Trigonal Mg2SrO3 from first principles

This crystal was derived from Ba2SrO3 (P-3m1) by replacing Ba by Mg.

We optimised the atoms and lattice with plane-wave r2SCAN in VASP, keeping the symmetry. We then ran the hybrid HSE06 (VASP) on the result. For comparison we relaxed it with PBEsol (VASP).

Computing times, on virtual CPUs of a shared Intel Xeon server
Method | k-points | One run
r2SCAN (VASP) | 9×9×3 | not given
PBEsol (VASP) | 9×9×3 | not given
rSCAN (Quantum ESPRESSO) | 9×9×3 | 2.9 min on 2 CPUs
mBEEF (VASP) | 9×9×3 | not given
HSE12 (VASP) | 5×5×2 | not given
HSE06 (VASP) | 5×5×2 | not given
HSE06+BSE (VASP) | 8×8×3 | not given
One run is the wall time to compute the 6-atom cell from scratch, at fixed geometry with those k-points, plus any analysis of its bands, orbitals and charges, which differs between methods. The time of a method with +BSE in its name includes its semilocal bands and screening, but not the run whose gap it borrows.

The thermal expansion is from quasi-harmonic theory to first order, for the perfect crystal. Against 74 measured crystals, r2SCAN's mean coefficient was typically 10% off, and one time in ten 30% or more. PBEsol's was no worse, at 9% and 21%. The phonons were computed in supercells, with k-meshes of their own. The learned potential's expansion is only a rough guide: typically 10% off PBEsol's, and at times a third or more.

Band gap (eV): r2SCAN gives 3.74, HSE06 gives 4.80, PBEsol gives 3.27
Formation energy (eV/atom): r2SCAN gives −2.820, PBEsol gives −2.646
Volume per atom (Å³): r2SCAN gives 11.68, PBEsol gives 11.68
Mean linear thermal expansion coefficient at 300 K (10⁻⁶/K): r2SCAN gives 12.9, PBEsol gives 13.6

In r2SCAN the gap is indirect; the valence edge is mainly O p; the conduction edge is mainly Sr d. Excitons were added by the Bethe-Salpeter equation (HSE06+BSE, in VASP), on r2SCAN bands moved rigidly to the gap of HSE06. The equation's k-mesh and limited bands can put its refractive index 5% off, or 10% near the absorption edge. HSE06's gap is often 1 to 3 eV too narrow in a wide-gap crystal, and about 1 eV in a thin film, which puts the excitons too low by as much, and an index up to 15% too high. In HSE06+BSE, the mean refractive index at 589 nm is 1.96.

At 0 K, r2SCAN finds no imaginary vibration at the zone centre.

{"space_group": "P-3m1 (No. 164)", "abc_angstrom": [3.191, 3.191, 7.946], "angles": [90, 90, 120], "sites": [["O", "1b", 0, 0, 0.5], ["O", "2d", 0.6667, 0.3333, 0.2046], ["Sr", "1a", 0, 0, 0], ["Mg", "2d", 0.3333, 0.6667, 0.3515]]}